Relaxed structures from a DFT study of interstitial H in Nb2O5 (C2/c)

They can include metastable forms and reference structures, such as a clean host or a free molecule. Learned potentials proposed many of the starting structures, and made any amorphous part.

A periodic cell (HNb20O50, charge +1), relaxed in r2SCAN:
71
Lattice="6.3972 -7.3394 0.0298 -7.8231 -2.4465 5.3619 -4.9713 -7.3394 -5.4214" pbc="T T T"
Nb -0.703 -13.497 -4.051
Nb -3.55 -11.056 -4.081
O -5.313 -6.888 -4.086
Nb -3.539 -6.152 -4.069
O -1.734 -15.037 -3.402
O -1.732 -10.133 -3.409
O -4.261 -9.517 -2.906
O 2.143 -11.969 -2.846
O -7.094 -10.054 -2.553
O -0.694 -12.488 -2.545
O -0.7 -7.605 -2.52
O -3.215 -11.862 -2.033
O 3.172 -9.426 -2.012
O -3.219 -6.979 -2.033
Nb -4.229 -13.408 -1.38
O -6.012 -12.659 -1.358
Nb -1.439 -10.913 -1.41
O 0.361 -10.251 -1.365
Nb -7.815 -8.515 -1.387
Nb -4.259 -8.508 -1.394
O -6.033 -7.775 -1.394
Nb -1.424 -6.085 -1.35
Nb 2.178 -10.939 -1.346
Nb 2.122 -6.108 -1.306
O 0.357 -5.335 -1.342
O -2.434 -14.306 -0.709
O -8.836 -11.866 -0.73
O -2.448 -9.419 -0.687
O 3.95 -6.98 -0.673
O -2.522 -4.582 -0.677
O -4.953 -14.922 -0.192
O -4.972 -10.034 -0.212
O 1.415 -7.634 -0.18
O 1.426 -2.716 -0.176
O -5.172 -5.132 -0.138
H -6.181 -4.887 -0.064
O -7.804 -14.398 0.146
O -1.274 -11.981 0.113
O -7.804 -9.495 0.151
O -1.407 -7.074 0.177
O -1.43 -2.196 0.151
O -10.329 -10.132 0.647
O -3.882 -12.543 0.655
O -3.934 -7.685 0.663
O 2.456 -5.255 0.697
O -3.946 -2.81 0.673
O -6.737 -11.772 1.313
Nb -8.523 -11.035 1.303
Nb -4.963 -11.023 1.314
O -6.723 -6.868 1.322
Nb -8.553 -6.143 1.302
O -0.359 -4.45 1.332
Nb -2.141 -3.711 1.345
O -0.339 -9.35 1.369
Nb -2.107 -8.61 1.355
Nb 1.447 -8.61 1.372
Nb -4.936 -6.265 1.472
O -3.159 -10.126 2.001
O -9.542 -7.671 1.973
O -3.173 -5.248 2
O -5.683 -9.504 2.495
O 0.71 -7.061 2.516
O -5.697 -4.627 2.518
O -8.514 -5.135 2.814
O -2.129 -7.589 2.866
O -4.66 -6.983 3.384
O -4.643 -2.081 3.369
Nb -2.832 -10.95 4.038
Nb -5.671 -3.618 4.026
O -1.061 -10.216 4.062
Nb -2.81 -6.053 4.056

A periodic cell (HNb20O50, charge -1), relaxed in r2SCAN:
71
Lattice="6.3972 -7.3394 0.0298 -7.8231 -2.4465 5.3619 -4.9713 -7.3394 -5.4214" pbc="T T T"
Nb -0.73 -13.518 -4.075
Nb -3.522 -11.035 -4.093
O -5.324 -6.873 -4.081
Nb -3.518 -6.206 -4.083
H 1.387 -11.411 -3.604
O -1.732 -15.06 -3.388
O -1.756 -10.145 -3.419
O 2.019 -11.825 -3.003
O -4.264 -9.501 -2.932
O -7.083 -10.065 -2.553
O -0.727 -7.605 -2.561
O -0.72 -12.498 -2.549
O -3.257 -6.926 -2.058
O -3.249 -11.877 -2.031
O 3.192 -9.415 -1.986
Nb -4.261 -13.412 -1.372
O -6.048 -12.687 -1.4
Nb -1.446 -10.992 -1.378
O 0.359 -10.235 -1.371
Nb -7.816 -8.513 -1.4
Nb -4.237 -8.529 -1.385
O -6.037 -7.813 -1.359
Nb 2.139 -6.067 -1.358
Nb -1.445 -6.049 -1.39
O 0.355 -5.348 -1.402
Nb 2.127 -10.871 -1.201
O -8.86 -11.89 -0.757
O -2.44 -14.316 -0.708
O -2.48 -9.425 -0.723
O 3.964 -6.97 -0.686
O -2.418 -4.497 -0.698
O -4.964 -14.959 -0.207
O -4.979 -10.072 -0.225
O 1.428 -7.605 -0.21
O -4.932 -5.171 -0.243
O 1.415 -2.743 -0.22
O -7.837 -9.526 0.131
O -1.429 -7.061 0.136
O -7.774 -14.382 0.181
O -1.41 -11.955 0.174
O -1.402 -2.155 0.182
O -3.925 -12.591 0.646
O -10.36 -10.174 0.603
O -3.949 -7.706 0.656
O 2.471 -5.247 0.67
O -3.91 -2.803 0.678
O -6.744 -11.809 1.319
Nb -8.515 -11.064 1.283
Nb -4.943 -11.038 1.322
O -0.35 -9.344 1.328
Nb -2.134 -8.606 1.299
Nb 1.409 -8.572 1.344
O -6.752 -6.886 1.273
Nb -8.542 -6.15 1.294
Nb -4.971 -6.174 1.308
O -0.328 -4.466 1.343
Nb -2.101 -3.734 1.349
O -3.16 -10.138 1.973
O -9.619 -7.677 1.968
O -3.156 -5.247 1.977
O -5.69 -4.624 2.45
O -5.685 -9.52 2.479
O 0.714 -7.069 2.504
O -2.134 -7.615 2.846
O -8.52 -5.157 2.827
O -4.647 -6.976 3.328
O -4.655 -2.093 3.344
Nb -2.838 -10.969 4.033
O -1.05 -10.242 4.028
Nb -2.846 -6.101 4.023
Nb -5.662 -3.632 3.98

A periodic cell (HNb20O50, atomic moments summing to 0.9 μB), relaxed in r2SCAN:
71
Lattice="6.3972 -7.3394 0.0298 -7.8231 -2.4465 5.3619 -4.9713 -7.3394 -5.4214" pbc="T T T"
Nb -0.726 -13.52 -4.073
Nb -3.525 -11.036 -4.096
O -5.321 -6.873 -4.084
Nb -3.515 -6.205 -4.091
H 1.416 -11.388 -3.606
O -1.731 -15.052 -3.398
O -1.745 -10.146 -3.426
O 2.034 -11.832 -3.004
O -4.255 -9.497 -2.93
O -0.717 -12.503 -2.553
O -7.087 -10.062 -2.553
O -0.726 -7.607 -2.556
O -3.259 -6.926 -2.053
O -3.248 -11.873 -2.031
O 3.185 -9.407 -1.99
Nb -4.257 -13.407 -1.374
O -6.046 -12.691 -1.396
Nb -1.44 -10.99 -1.373
O 0.351 -10.24 -1.382
Nb -7.812 -8.519 -1.397
Nb -4.239 -8.52 -1.39
O -6.035 -7.801 -1.371
Nb -1.436 -6.055 -1.375
Nb 2.139 -6.071 -1.357
O 0.358 -5.346 -1.382
Nb 2.135 -10.864 -1.202
O -8.848 -11.886 -0.757
O -2.449 -14.324 -0.714
O -2.473 -9.414 -0.728
O 3.961 -6.969 -0.689
O -2.424 -4.516 -0.712
O -4.971 -14.955 -0.209
O -4.982 -10.068 -0.228
O 1.433 -7.606 -0.194
O -4.95 -5.176 -0.244
O 1.42 -2.74 -0.219
O -7.827 -9.526 0.134
O -1.426 -7.063 0.148
O -7.787 -14.383 0.165
O -1.415 -11.963 0.171
O -1.41 -2.165 0.178
O -10.348 -10.17 0.609
O -3.939 -12.587 0.654
O -3.946 -7.707 0.655
O 2.463 -5.25 0.675
O -3.921 -2.8 0.688
O -6.739 -11.815 1.311
Nb -8.512 -11.066 1.291
Nb -4.95 -11.03 1.316
O -0.357 -9.349 1.321
Nb -2.135 -8.61 1.306
O -6.755 -6.888 1.29
Nb -8.54 -6.153 1.297
Nb -4.971 -6.167 1.297
O -0.333 -4.455 1.344
Nb -2.108 -3.73 1.348
Nb 1.406 -8.578 1.354
O -3.163 -10.144 1.972
O -9.599 -7.685 1.96
O -3.16 -5.25 1.973
O -5.688 -4.624 2.45
O -5.696 -9.517 2.474
O 0.709 -7.069 2.51
O -2.133 -7.616 2.845
O -8.524 -5.162 2.826
O -4.652 -6.985 3.341
O -4.652 -2.092 3.348
Nb -2.839 -10.971 4.034
O -1.052 -10.244 4.029
Nb -2.85 -6.097 4.018
Nb -5.666 -3.635 3.98

A periodic cell (HNb20O50, charge +1), relaxed in r2SCAN:
71
Lattice="6.3972 -7.3394 0.0298 -7.8231 -2.4465 5.3619 -4.9713 -7.3394 -5.4214" pbc="T T T"
Nb -0.699 -13.466 -4.053
Nb -3.531 -11.028 -4.085
O -5.315 -6.865 -4.079
Nb -3.558 -6.08 -4.023
O -1.734 -15.01 -3.388
O -1.731 -10.118 -3.409
O -4.246 -9.487 -2.925
O 2.135 -11.926 -2.848
O -0.685 -12.477 -2.524
O -7.102 -10.026 -2.541
O -0.691 -7.589 -2.509
O -3.211 -11.853 -2.029
O 3.187 -9.398 -1.976
O -3.213 -6.956 -2.017
Nb -4.239 -13.378 -1.362
O -6.026 -12.656 -1.369
Nb -1.42 -10.953 -1.354
Nb -7.79 -8.489 -1.364
Nb -4.23 -8.509 -1.39
O -6.012 -7.766 -1.364
Nb 2.144 -10.92 -1.307
O 0.364 -10.209 -1.346
Nb -1.415 -6.05 -1.334
Nb 2.155 -6.031 -1.35
O 0.37 -5.326 -1.342
O -2.435 -14.289 -0.698
O -8.847 -11.844 -0.742
O -2.434 -9.404 -0.699
O 3.958 -6.95 -0.682
O -2.436 -4.509 -0.686
O -4.961 -14.92 -0.186
O -4.961 -10.052 -0.227
O 1.427 -7.586 -0.187
O -4.956 -5.129 -0.175
O 1.435 -2.723 -0.218
O -7.819 -14.378 0.141
O -1.391 -11.916 0.196
O -7.817 -9.488 0.163
O -1.402 -7.054 0.194
O -1.411 -2.133 0.198
O -10.348 -10.118 0.648
O -3.923 -12.566 0.675
O -3.929 -7.697 0.66
O 2.461 -5.236 0.699
O -3.935 -2.769 0.682
O -6.721 -11.761 1.339
Nb -8.491 -11.038 1.339
Nb -4.937 -11.01 1.317
Nb -2.087 -8.604 1.344
O -6.735 -6.849 1.318
Nb -4.925 -6.193 1.316
Nb -8.528 -6.147 1.321
O -0.316 -9.364 1.366
Nb 1.462 -8.533 1.356
O -0.348 -4.41 1.353
Nb -2.133 -3.69 1.357
H -6.243 -3.912 1.759
O -3.143 -10.122 1.986
O -9.547 -7.678 1.983
O -3.179 -5.219 2.009
O -5.765 -4.469 2.395
O -5.663 -9.476 2.487
O 0.694 -7.053 2.536
O -8.518 -5.133 2.841
O -2.142 -7.586 2.863
O -4.682 -6.9 3.354
O -4.654 -2.056 3.397
O -1.035 -10.222 4.029
Nb -2.832 -6.044 4.031
Nb -2.859 -10.959 4.051
Nb -5.657 -3.508 4.182

A periodic cell (HNb20O50, charge +1), relaxed in r2SCAN:
71
Lattice="6.3972 -7.3394 0.0298 -7.8231 -2.4465 5.3619 -4.9713 -7.3394 -5.4214" pbc="T T T"
O -5.325 -6.834 -4.079
Nb -3.526 -6.143 -4.067
Nb -0.732 -13.507 -4.027
Nb -3.552 -11.047 -4.049
O -1.715 -15.066 -3.41
O -1.734 -10.163 -3.376
O 2.138 -11.94 -2.877
O -4.264 -9.504 -2.888
O -7.056 -10.145 -2.549
O -0.711 -7.618 -2.509
O -0.806 -12.593 -2.415
O -3.265 -11.849 -1.995
O 3.171 -9.42 -1.985
O -3.238 -6.957 -2.036
Nb -7.763 -8.718 -1.458
Nb -4.344 -13.37 -1.387
O -6.095 -12.66 -1.403
O 0.343 -10.229 -1.364
Nb -4.268 -8.491 -1.37
O -6.059 -7.787 -1.393
Nb -1.421 -6.097 -1.359
H -1.68 -13.569 -1.339
Nb 2.128 -10.955 -1.345
Nb -1.448 -10.917 -1.327
Nb 2.12 -6.071 -1.328
O 0.347 -5.329 -1.342
O -2.276 -14.207 -0.83
O -8.859 -11.86 -0.714
O -2.464 -9.39 -0.693
O -2.455 -4.526 -0.706
O 3.943 -6.955 -0.644
O -4.858 -14.943 -0.224
O -4.98 -10.049 -0.203
O 1.419 -7.609 -0.171
O -4.988 -5.16 -0.213
O 1.422 -2.715 -0.159
O -7.829 -14.369 0.209
O -1.443 -11.909 0.211
O -7.842 -9.497 0.176
O -1.436 -7.041 0.193
O -1.433 -2.159 0.2
O -3.946 -12.595 0.66
O -10.351 -10.147 0.665
O -3.959 -7.687 0.68
O 2.449 -5.244 0.725
O -3.954 -2.805 0.688
O -6.752 -11.761 1.314
Nb -8.545 -11.071 1.325
Nb -4.962 -11.035 1.327
O -0.375 -9.318 1.342
O -6.773 -6.867 1.325
Nb -4.995 -6.147 1.319
O -0.362 -4.463 1.334
Nb -2.15 -3.788 1.271
Nb -2.162 -8.588 1.368
Nb 1.41 -8.602 1.36
Nb -8.549 -6.111 1.36
O -3.171 -10.136 2.007
O -9.554 -7.677 1.959
O -3.179 -5.258 1.987
O -5.692 -9.51 2.507
O 0.714 -7.052 2.521
O -5.691 -4.61 2.507
O -2.144 -7.611 2.906
O -8.514 -5.149 2.885
O -4.671 -6.971 3.383
O -4.665 -2.07 3.384
Nb -5.71 -3.623 4.037
Nb -2.876 -10.948 4.071
O -1.082 -10.221 4.064
Nb -2.914 -6.094 4.071

A periodic cell (HNb20O50, atomic moments summing to 0.9 μB), relaxed in r2SCAN:
71
Lattice="6.3972 -7.3394 0.0298 -7.8231 -2.4465 5.3619 -4.9713 -7.3394 -5.4214" pbc="T T T"
Nb -0.754 -13.509 -4.053
Nb -3.564 -11.057 -4.064
O -5.367 -6.909 -4.096
Nb -3.585 -6.184 -4.083
O -1.776 -15.062 -3.402
O -1.8 -10.142 -3.396
O 2.086 -11.985 -2.891
O -4.397 -9.572 -2.843
H -5.964 -9.847 -2.68
O -6.96 -10.049 -2.628
O -0.739 -12.523 -2.516
O -0.72 -7.633 -2.541
O -3.256 -6.998 -2.055
O -3.256 -11.892 -2.029
O 3.135 -9.45 -2
Nb -4.3 -13.43 -1.375
O -6.071 -12.702 -1.384
Nb -1.482 -10.999 -1.35
Nb 2.068 -10.967 -1.378
O 0.3 -10.243 -1.371
Nb -7.88 -8.523 -1.395
O -6.066 -7.83 -1.382
Nb -1.413 -6.147 -1.395
O 0.331 -5.348 -1.357
Nb -4.265 -8.491 -1.32
Nb 2.117 -6.082 -1.336
O -2.475 -14.334 -0.7
O -8.889 -11.901 -0.727
O -2.483 -9.442 -0.692
O 3.918 -6.988 -0.674
O -2.496 -4.563 -0.748
O -5 -14.976 -0.225
O -5.011 -10.068 -0.197
O 1.391 -7.635 -0.185
O -5.003 -5.185 -0.215
O 1.382 -2.729 -0.178
O -7.851 -9.546 0.119
O -7.846 -14.412 0.155
O -1.451 -11.966 0.189
O -1.456 -7.084 0.173
O -1.453 -2.198 0.158
O -10.376 -10.163 0.624
O -3.98 -2.837 0.638
O -3.972 -12.614 0.662
O -3.972 -7.708 0.675
O 2.429 -5.27 0.695
Nb -2.195 -3.873 1.147
O -6.781 -11.81 1.313
Nb -8.563 -11.088 1.277
Nb -5.003 -11.062 1.326
Nb -2.155 -8.633 1.342
Nb 1.417 -8.627 1.342
O -6.802 -6.913 1.296
Nb -8.593 -6.176 1.319
Nb -5.039 -6.175 1.32
O -0.406 -4.454 1.334
O -0.376 -9.353 1.355
O -3.192 -10.165 1.997
O -9.601 -7.721 1.957
O -3.218 -5.261 2.004
O -5.717 -9.534 2.498
O 0.685 -7.105 2.528
O -5.739 -4.656 2.489
O -8.561 -5.184 2.843
O -2.16 -7.624 2.867
O -4.609 -2.158 3.327
O -4.683 -6.997 3.354
Nb -2.879 -10.974 4.036
O -1.091 -10.25 4.04
Nb -2.883 -6.107 4.034
Nb -5.713 -3.653 4.019

A periodic cell (HNb20O50, charge -1), relaxed in r2SCAN:
71
Lattice="6.3972 -7.3394 0.0298 -7.8231 -2.4465 5.3619 -4.9713 -7.3394 -5.4214" pbc="T T T"
Nb -0.69 -13.474 -4.083
Nb -3.532 -11.037 -4.067
O -5.307 -6.869 -4.057
Nb -3.546 -6.092 -4.044
O -1.719 -15.004 -3.392
O -1.726 -10.109 -3.398
O 2.154 -11.936 -2.853
O -4.256 -9.484 -2.92
O -0.7 -12.477 -2.536
O -7.087 -10.024 -2.543
O -0.669 -7.594 -2.5
O -3.219 -11.845 -2.045
O 3.155 -9.4 -1.983
O -3.211 -6.959 -2.021
Nb -4.243 -13.387 -1.363
O -6.03 -12.663 -1.405
Nb -1.411 -10.972 -1.362
O 0.358 -10.217 -1.355
Nb -7.79 -8.494 -1.374
Nb -4.219 -8.504 -1.385
O -6.006 -7.767 -1.351
Nb 2.147 -10.932 -1.31
Nb 2.17 -6.051 -1.335
Nb -1.406 -6.044 -1.347
O 0.369 -5.335 -1.31
O -2.43 -14.291 -0.7
O -8.807 -11.815 -0.707
O -2.45 -9.413 -0.702
O 3.919 -6.954 -0.67
O -2.428 -4.508 -0.681
O -4.961 -14.917 -0.215
O -4.967 -10.056 -0.225
O 1.422 -7.599 -0.179
O -4.962 -5.136 -0.172
O 1.469 -2.697 -0.196
O -7.818 -14.382 0.119
O -1.381 -11.924 0.21
O -7.795 -9.475 0.167
O -1.413 -7.058 0.185
O -1.399 -2.142 0.195
O -3.919 -12.56 0.666
O -10.296 -10.118 0.675
O -3.943 -7.696 0.662
O 2.45 -5.233 0.705
O -3.911 -2.772 0.672
O -6.714 -11.782 1.327
Nb -8.485 -11.041 1.338
Nb -4.94 -11.008 1.325
Nb -2.099 -8.598 1.333
O -6.741 -6.85 1.339
Nb -4.941 -6.184 1.333
Nb -8.542 -6.141 1.309
O -0.344 -4.406 1.329
Nb -2.137 -3.681 1.345
O -0.325 -9.36 1.374
Nb 1.464 -8.55 1.373
H -6.291 -3.917 1.768
O -3.164 -10.122 1.995
O -9.539 -7.692 1.995
O -3.198 -5.212 2.021
O -5.778 -4.447 2.386
O -5.676 -9.468 2.478
O 0.716 -7.043 2.521
O -8.534 -5.135 2.841
O -2.143 -7.586 2.851
O -4.678 -6.893 3.355
O -4.629 -2.047 3.399
Nb -2.855 -10.966 4.036
O -1.059 -10.204 4.045
Nb -2.856 -6.017 4.018
Nb -5.684 -3.495 4.192

A periodic cell (HNb48O120, charge +1), relaxed in r2SCAN:
169
Lattice="-12.7944 0 -0.0595 -3.5454 7.3394 -10.813 -3.5454 -7.3394 -10.813" pbc="T T T"
O -17.432 -0.386 -21.003
O -7.44 0.467 -20.274
O -10.252 -0.366 -19.631
O -12.776 0.271 -19.142
O -15.649 -0.278 -18.793
O -11.744 -2.089 -18.258
O -18.183 0.41 -18.301
Nb -9.945 -1.193 -17.58
Nb -6.375 -1.179 -17.582
O -8.159 -0.461 -17.584
Nb -16.342 1.264 -17.624
Nb -12.772 1.25 -17.607
O -14.558 1.986 -17.615
O -17.364 -2.076 -16.977
O -17.376 2.811 -16.976
O -10.965 0.357 -16.936
O -7.093 -2.722 -16.421
O -13.489 -0.283 -16.445
O -7.089 2.153 -16.439
O -16.344 0.277 -16.094
O -9.936 -2.171 -16.045
O -9.933 2.724 -16.049
O -12.459 -2.812 -15.559
O -12.448 2.076 -15.566
O -6.064 -0.362 -15.537
O -8.87 -4.438 -14.882
Nb -10.659 -3.717 -14.884
Nb -7.088 -3.706 -14.885
O -15.27 -1.995 -14.92
Nb -17.055 -1.271 -14.923
Nb -13.484 -1.274 -14.911
O -8.866 0.451 -14.891
Nb -10.658 1.164 -14.886
Nb -7.084 1.175 -14.885
O -15.253 2.886 -14.915
Nb -17.021 3.619 -14.905
Nb -13.464 3.622 -14.922
O -5.283 -2.808 -14.212
O -11.679 -0.369 -14.237
O -5.278 2.09 -14.221
O -11.675 4.528 -14.244
O -14.198 0.275 -13.752
O -14.204 5.163 -13.772
O -14.204 -4.625 -13.734
O -7.803 -2.169 -13.718
O -7.794 2.727 -13.733
O -17.048 -5.171 -13.381
O -10.653 -2.73 -13.35
O -17.046 -0.276 -13.397
O -10.646 2.162 -13.36
O -17.039 4.613 -13.383
O -13.176 -2.09 -12.863
O -13.165 2.808 -12.872
O -6.775 -4.529 -12.829
O -6.772 0.363 -12.844
O -6.77 5.257 -12.833
Nb -11.377 -6.075 -12.189
Nb -7.805 -6.056 -12.164
O -9.589 -5.344 -12.176
Nb -14.198 -3.628 -12.207
Nb -4.976 -3.63 -12.163
O -15.984 -2.904 -12.221
Nb -11.37 -1.187 -12.19
Nb -7.796 -1.178 -12.187
O -9.585 -0.459 -12.188
Nb -14.188 1.272 -12.226
Nb -4.967 1.259 -12.164
O -15.979 1.99 -12.228
Nb -11.359 3.707 -12.197
Nb -7.789 3.705 -12.191
O -9.575 4.433 -12.193
Nb -14.193 6.139 -12.237
Nb -4.97 6.163 -12.159
O -12.398 -4.536 -11.531
O -5.994 -2.085 -11.516
O -12.397 0.357 -11.542
O -5.989 2.804 -11.518
O -12.387 5.249 -11.548
O -14.927 -0.276 -11.064
O -14.91 4.604 -11.065
O -14.918 -5.166 -11.025
O -8.52 -2.727 -11.026
O -8.511 2.164 -11.03
O -8.511 7.062 -11.019
O -11.368 -7.068 -10.658
O -11.371 -2.169 -10.652
O -11.36 2.721 -10.662
O -4.948 -4.597 -10.609
O -4.951 0.266 -10.634
O -4.963 5.174 -10.629
O -13.897 -2.798 -10.161
O -13.885 2.081 -10.174
O -7.486 -5.251 -10.137
O -7.48 -0.365 -10.141
O -7.483 4.527 -10.145
Nb -14.876 -6.215 -9.529
Nb -5.689 -6.17 -9.469
O -10.306 -4.432 -9.485
Nb -12.091 -3.706 -9.494
Nb -8.517 -3.703 -9.49
O -3.885 -2.034 -9.453
Nb -5.675 -1.271 -9.47
Nb -14.899 -1.231 -9.523
O -10.295 0.455 -9.494
Nb -12.077 1.183 -9.501
Nb -8.505 1.178 -9.495
O -3.896 2.902 -9.466
Nb -14.905 3.625 -9.528
Nb -5.683 3.624 -9.469
O -10.288 5.333 -9.491
Nb -12.064 6.053 -9.505
Nb -8.501 6.065 -9.492
H -3.433 -3.94 -9.035
O -13.102 4.526 -8.856
O -13.14 -5.243 -8.84
O -6.706 -2.807 -8.823
O -13.109 -0.363 -8.84
O -6.704 2.082 -8.82
O -2.934 -4.492 -8.396
O -9.229 -2.167 -8.327
O -2.843 0.279 -8.293
O -9.226 2.719 -8.327
O -2.824 5.181 -8.305
O -12.092 -2.72 -7.958
O -12.077 2.169 -7.967
O -5.678 -5.167 -7.941
O -5.671 -0.281 -7.94
O -5.676 4.611 -7.935
O -14.598 2.81 -7.477
O -8.198 -4.534 -7.438
O -14.617 -2.079 -7.442
O -8.194 0.359 -7.446
Nb -6.423 -3.647 -6.771
O -4.595 -2.91 -6.778
Nb -12.782 -1.172 -6.794
Nb -9.216 -1.177 -6.794
O -11.003 -0.45 -6.79
Nb -6.397 1.265 -6.774
Nb -2.823 1.277 -6.761
O -4.609 1.991 -6.765
Nb -12.793 3.715 -6.804
Nb -9.221 3.706 -6.795
O -11.008 4.436 -6.802
Nb -2.822 -3.543 -6.607
O -13.819 0.361 -6.15
O -7.415 -2.089 -6.125
O -7.419 2.804 -6.12
O -9.935 -2.732 -5.641
O -3.545 -0.275 -5.591
O -9.944 2.167 -5.627
O -12.797 -2.173 -5.265
O -12.792 2.73 -5.271
O -6.39 0.275 -5.242
O -2.53 -2.803 -4.713
O -8.911 -0.365 -4.747
O -2.518 2.086 -4.719
O -5.321 -1.987 -4.075
Nb -7.113 -1.259 -4.073
O -11.725 0.455 -4.103
Nb -13.506 1.189 -4.104
Nb -9.938 1.181 -4.096
Nb -3.56 -1.215 -4.033
O -1.735 -0.356 -3.391
O -8.136 2.08 -3.42
O -4.273 0.296 -2.898
O -7.1 -0.279 -2.539
O -9.626 0.35 -2.051
O -12.429 -0.461 -1.406
O -2.446 0.37 -0.697

A periodic cell (HNb20O50, charge +1), relaxed in r2SCAN:
71
Lattice="6.3972 -7.3394 0.0298 -7.8231 -2.4465 5.3619 -4.9713 -7.3394 -5.4214" pbc="T T T"
Nb -0.82 -13.431 -4.064
O -5.334 -7.045 -4.082
Nb -3.457 -6.094 -4.062
Nb -3.579 -10.997 -4.047
H -5.336 -8.021 -3.975
O -1.719 -15.029 -3.409
O -1.747 -10.137 -3.383
O 2.066 -12.002 -2.876
O -4.297 -9.443 -2.932
O -7.102 -10.044 -2.561
O -0.719 -12.503 -2.513
O -0.715 -7.605 -2.519
O -3.236 -11.843 -2.025
O 3.163 -9.448 -2.006
O -3.23 -6.974 -1.997
Nb -4.241 -13.391 -1.388
O -6.039 -12.695 -1.371
Nb 2.142 -10.978 -1.351
Nb -7.828 -8.521 -1.38
O -6.036 -7.784 -1.37
Nb 2.135 -6.083 -1.372
Nb -1.428 -10.939 -1.347
O 0.362 -10.239 -1.347
Nb -4.253 -8.493 -1.335
Nb -1.42 -6.086 -1.325
O 0.355 -5.34 -1.347
O -2.455 -14.314 -0.71
O -8.853 -11.885 -0.72
O -2.447 -9.414 -0.699
O 3.933 -6.978 -0.695
O -2.448 -4.527 -0.712
O -4.975 -14.961 -0.221
O -4.97 -10.074 -0.224
O 1.426 -7.609 -0.182
O -4.966 -5.171 -0.196
O 1.414 -2.709 -0.174
O -7.835 -9.508 0.148
O -7.752 -14.441 0.163
O -1.421 -11.946 0.181
O -1.414 -7.055 0.209
O -1.411 -2.134 0.2
O -10.363 -10.138 0.648
O -3.948 -12.602 0.664
O -3.944 -7.704 0.681
O 2.444 -5.241 0.723
O -3.947 -2.807 0.663
O -6.761 -11.789 1.316
Nb -8.536 -11.054 1.318
Nb -4.971 -11.06 1.308
O -0.353 -9.337 1.342
Nb 1.423 -8.603 1.344
O -6.748 -6.893 1.317
Nb -4.964 -6.151 1.338
Nb -8.513 -6.132 1.296
Nb -2.161 -3.711 1.339
Nb -2.141 -8.61 1.362
O -0.366 -4.43 1.352
O -9.567 -7.703 1.945
O -3.175 -10.15 1.989
O -3.162 -5.251 2.013
O -5.706 -9.516 2.465
O 0.728 -7.059 2.514
O -5.689 -4.622 2.499
O -8.538 -5.173 2.839
O -2.132 -7.616 2.885
O -4.651 -6.984 3.385
O -4.654 -2.08 3.361
Nb -2.867 -10.963 4.028
O -1.077 -10.249 4.027
Nb -5.678 -3.612 4.014
Nb -2.848 -6.08 4.055

A periodic cell (HNb20O50, charge +1), relaxed in HSE06:
71
Lattice="6.3972 -7.3394 0.0298 -7.8231 -2.4465 5.3619 -4.9713 -7.3394 -5.4214" pbc="T T T"
Nb -0.723 -13.456 -4.069
Nb -3.516 -11.02 -4.064
O -5.319 -6.748 -4.075
Nb -3.548 -6.065 -4.009
O -1.726 -14.985 -3.386
O -1.718 -10.089 -3.405
O -4.208 -9.501 -2.851
O 2.175 -11.937 -2.786
O -0.729 -12.462 -2.594
O -7.145 -10.014 -2.61
O -0.727 -7.574 -2.587
O -3.219 -11.876 -2.026
O 3.182 -9.427 -1.977
O -3.219 -6.983 -2.028
Nb -4.223 -13.386 -1.352
O -6.028 -12.765 -1.371
Nb -1.431 -10.958 -1.366
Nb -7.803 -8.496 -1.379
Nb -4.211 -8.513 -1.372
O -6.013 -7.874 -1.366
Nb -1.429 -6.058 -1.354
Nb 2.161 -10.935 -1.294
O 0.371 -10.314 -1.341
Nb 2.17 -6.04 -1.34
O 0.371 -5.432 -1.344
O -2.426 -14.316 -0.692
O -8.851 -11.868 -0.745
O -2.426 -9.43 -0.699
O 3.963 -6.983 -0.676
O -2.427 -4.538 -0.681
O -4.92 -10.036 -0.155
O -4.925 -14.905 -0.118
O 1.464 -7.575 -0.117
O -4.919 -5.125 -0.121
O 1.469 -2.698 -0.132
O -7.862 -14.391 0.067
O -1.422 -11.927 0.13
O -7.847 -9.502 0.092
O -1.438 -7.068 0.118
O -1.449 -2.148 0.126
O -10.357 -10.092 0.63
O -3.927 -12.538 0.669
O -3.939 -7.665 0.653
O 2.452 -5.206 0.692
O -3.941 -2.745 0.676
O -6.72 -11.66 1.334
Nb -8.499 -11.033 1.317
Nb -4.918 -11.006 1.331
Nb -2.107 -8.589 1.331
O -6.736 -6.752 1.316
Nb -4.914 -6.179 1.326
Nb -8.54 -6.138 1.305
Nb -2.149 -3.685 1.344
O -0.322 -9.254 1.373
Nb 1.476 -8.533 1.37
O -0.35 -4.304 1.354
H -6.251 -3.957 1.822
O -3.136 -10.093 1.991
O -9.542 -7.644 1.986
O -3.17 -5.198 2.01
O -5.733 -4.486 2.45
O -5.627 -9.492 2.555
O 0.749 -7.055 2.596
O -2.171 -7.57 2.793
O -8.55 -5.116 2.771
O -4.683 -6.936 3.342
O -4.67 -2.079 3.403
Nb -2.879 -10.968 4.034
O -1.028 -10.32 4.048
Nb -2.852 -6.05 4.014
Nb -5.647 -3.499 4.208
